Relaxed structures: Rh3Ni3Cu2Al8

In Rh3Ni3Cu2Al8, every Cu atom was replaced by Ru or Ag. Each began in the structure of Rh3Ni3Cu2Al8, and the atoms and the lattice relaxed within its symmetry.

Rh3Ni3Cu2Al8 (P4/mmm), relaxed in PBEsol (our DFT code):
{"group": "P4/mmm", "cell": {"a": 4.146, "c": 11.705}, "sites": [["Al", "4i", 0, 0.5, 0.1294], ["Al", "4i", 0, 0.5, 0.3751], ["Cu", "2g", 0, 0, 0.253], ["Ni", "1d", 0.5, 0.5, 0.5], ["Ni", "2h", 0.5, 0.5, 0.2511], ["Rh", "1a", 0, 0, 0], ["Rh", "1b", 0, 0, 0.5], ["Rh", "1c", 0.5, 0.5, 0]]}

Rh3Ni3Cu2Al8 (P4/mmm), relaxed in BEEF-vdW (VASP):
{"group": "P4/mmm", "cell": {"a": 4.201, "c": 11.855}, "sites": [["Al", "4i", 0, 0.5, 0.1292], ["Al", "4i", 0, 0.5, 0.3753], ["Cu", "2g", 0, 0, 0.2528], ["Ni", "1d", 0.5, 0.5, 0.5], ["Ni", "2h", 0.5, 0.5, 0.2515], ["Rh", "1a", 0, 0, 0], ["Rh", "1b", 0, 0, 0.5], ["Rh", "1c", 0.5, 0.5, 0]]}

Rh3Ni3Cu2Al8 (P4/mmm), relaxed in HSE06 (our DFT code):
{"group": "P4/mmm", "cell": {"a": 4.146, "c": 11.773}, "sites": [["Al", "4i", 0, 0.5, 0.1285], ["Al", "4i", 0, 0.5, 0.3759], ["Cu", "2g", 0, 0, 0.2533], ["Ni", "1d", 0.5, 0.5, 0.5], ["Ni", "2h", 0.5, 0.5, 0.2497], ["Rh", "1a", 0, 0, 0], ["Rh", "1b", 0, 0, 0.5], ["Rh", "1c", 0.5, 0.5, 0]]}

Rh3Ni3Cu2Al8 (P4/mmm), relaxed in HSEsol (our DFT code):
{"group": "P4/mmm", "cell": {"a": 4.119, "c": 11.678}, "sites": [["Al", "4i", 0, 0.5, 0.1289], ["Al", "4i", 0, 0.5, 0.3757], ["Cu", "2g", 0, 0, 0.2533], ["Ni", "1d", 0.5, 0.5, 0.5], ["Ni", "2h", 0.5, 0.5, 0.2498], ["Rh", "1a", 0, 0, 0], ["Rh", "1b", 0, 0, 0.5], ["Rh", "1c", 0.5, 0.5, 0]]}

Rh3Ni3Ru2Al8 (P4/mmm), relaxed in PBEsol (our DFT code):
{"group": "P4/mmm", "cell": {"a": 4.134, "c": 11.842}, "sites": [["Al", "4i", 0, 0.5, 0.1283], ["Al", "4i", 0, 0.5, 0.3756], ["Ni", "1d", 0.5, 0.5, 0.5], ["Ni", "2h", 0.5, 0.5, 0.2514], ["Rh", "1a", 0, 0, 0], ["Rh", "1b", 0, 0, 0.5], ["Rh", "1c", 0.5, 0.5, 0], ["Ru", "2g", 0, 0, 0.252]]}

Rh3Ni3Ru2Al8 (P4/mmm), relaxed in BEEF-vdW (VASP):
{"group": "P4/mmm", "cell": {"a": 4.187, "c": 11.973}, "sites": [["Al", "4i", 0, 0.5, 0.1286], ["Al", "4i", 0, 0.5, 0.3756], ["Ni", "1d", 0.5, 0.5, 0.5], ["Ni", "2h", 0.5, 0.5, 0.2518], ["Rh", "1a", 0, 0, 0], ["Rh", "1b", 0, 0, 0.5], ["Rh", "1c", 0.5, 0.5, 0], ["Ru", "2g", 0, 0, 0.2519]]}

Rh3Ni3Ru2Al8 (P4/mmm), relaxed in HSEsol (our DFT code):
{"group": "P4/mmm", "cell": {"a": 4.099, "c": 11.787}, "sites": [["Al", "4i", 0, 0.5, 0.128], ["Al", "4i", 0, 0.5, 0.3756], ["Ni", "1d", 0.5, 0.5, 0.5], ["Ni", "2h", 0.5, 0.5, 0.2506], ["Rh", "1a", 0, 0, 0], ["Rh", "1b", 0, 0, 0.5], ["Rh", "1c", 0.5, 0.5, 0], ["Ru", "2g", 0, 0, 0.252]]}

Rh3Ni3Ag2Al8 (P4/mmm), relaxed in PBEsol (our DFT code):
{"group": "P4/mmm", "cell": {"a": 4.159, "c": 12.327}, "sites": [["Ag", "2g", 0, 0, 0.2533], ["Al", "4i", 0, 0.5, 0.1229], ["Al", "4i", 0, 0.5, 0.3817], ["Ni", "1d", 0.5, 0.5, 0.5], ["Ni", "2h", 0.5, 0.5, 0.2487], ["Rh", "1a", 0, 0, 0], ["Rh", "1b", 0, 0, 0.5], ["Rh", "1c", 0.5, 0.5, 0]]}

Rh3Ni3Ag2Al8 (P4/mmm), relaxed in BEEF-vdW (VASP):
{"group": "P4/mmm", "cell": {"a": 4.219, "c": 12.5}, "sites": [["Ag", "2g", 0, 0, 0.2531], ["Al", "4i", 0, 0.5, 0.1223], ["Al", "4i", 0, 0.5, 0.3824], ["Ni", "1d", 0.5, 0.5, 0.5], ["Ni", "2h", 0.5, 0.5, 0.2493], ["Rh", "1a", 0, 0, 0], ["Rh", "1b", 0, 0, 0.5], ["Rh", "1c", 0.5, 0.5, 0]]}

Rh3Ni3Ag2Al8 (P4/mmm), relaxed in HSE06 (our DFT code):
{"group": "P4/mmm", "cell": {"a": 4.157, "c": 12.434}, "sites": [["Ag", "2g", 0, 0, 0.2542], ["Al", "4i", 0, 0.5, 0.1217], ["Al", "4i", 0, 0.5, 0.383], ["Ni", "1d", 0.5, 0.5, 0.5], ["Ni", "2h", 0.5, 0.5, 0.2445], ["Rh", "1a", 0, 0, 0], ["Rh", "1b", 0, 0, 0.5], ["Rh", "1c", 0.5, 0.5, 0]]}

Rh3Ni3Ag2Al8 (P4/mmm), relaxed in HSEsol (our DFT code):
{"group": "P4/mmm", "cell": {"a": 4.13, "c": 12.321}, "sites": [["Ag", "2g", 0, 0, 0.2541], ["Al", "4i", 0, 0.5, 0.1222], ["Al", "4i", 0, 0.5, 0.3826], ["Ni", "1d", 0.5, 0.5, 0.5], ["Ni", "2h", 0.5, 0.5, 0.2451], ["Rh", "1a", 0, 0, 0], ["Rh", "1b", 0, 0, 0.5], ["Rh", "1c", 0.5, 0.5, 0]]}

Rh3Ni3Ag2Al8 (P4/mmm), held on the lattice of Rh3Ni3Cu2Al8, relaxed in r2SCAN (our DFT code):
{"group": "P4/mmm", "cell": {"a": 4.154, "c": 11.705}, "sites": [["Ag", "2g", 0, 0, 0.2524], ["Al", "4i", 0, 0.5, 0.1248], ["Al", "4i", 0, 0.5, 0.3807], ["Ni", "1d", 0.5, 0.5, 0.5], ["Ni", "2h", 0.5, 0.5, 0.2508], ["Rh", "1a", 0, 0, 0], ["Rh", "1b", 0, 0, 0.5], ["Rh", "1c", 0.5, 0.5, 0]]}

Rh3Ni3Ag2Al8 (P4/mmm), held on the lattice of Rh3Ni3Cu2Al8, relaxed in PBEsol (our DFT code):
{"group": "P4/mmm", "cell": {"a": 4.146, "c": 11.705}, "sites": [["Ag", "2g", 0, 0, 0.2525], ["Al", "4i", 0, 0.5, 0.1248], ["Al", "4i", 0, 0.5, 0.3806], ["Ni", "1d", 0.5, 0.5, 0.5], ["Ni", "2h", 0.5, 0.5, 0.2508], ["Rh", "1a", 0, 0, 0], ["Rh", "1b", 0, 0, 0.5], ["Rh", "1c", 0.5, 0.5, 0]]}

Rh3Ni3Ag2Al8 (P4/mmm), held on the lattice of Rh3Ni3Cu2Al8, relaxed in BEEF-vdW (VASP):
{"group": "P4/mmm", "cell": {"a": 4.201, "c": 11.855}, "sites": [["Ag", "2g", 0, 0, 0.2523], ["Al", "4i", 0, 0.5, 0.1241], ["Al", "4i", 0, 0.5, 0.3811], ["Ni", "1d", 0.5, 0.5, 0.5], ["Ni", "2h", 0.5, 0.5, 0.2513], ["Rh", "1a", 0, 0, 0], ["Rh", "1b", 0, 0, 0.5], ["Rh", "1c", 0.5, 0.5, 0]]}

Rh3Ni3Ag2Al8 (P4/mmm), held on the lattice of Rh3Ni3Cu2Al8, relaxed in HSEsol (our DFT code):
{"group": "P4/mmm", "cell": {"a": 4.119, "c": 11.678}, "sites": [["Ag", "2g", 0, 0, 0.2528], ["Al", "4i", 0, 0.5, 0.1248], ["Al", "4i", 0, 0.5, 0.3812], ["Ni", "1d", 0.5, 0.5, 0.5], ["Ni", "2h", 0.5, 0.5, 0.2487], ["Rh", "1a", 0, 0, 0], ["Rh", "1b", 0, 0, 0.5], ["Rh", "1c", 0.5, 0.5, 0]]}
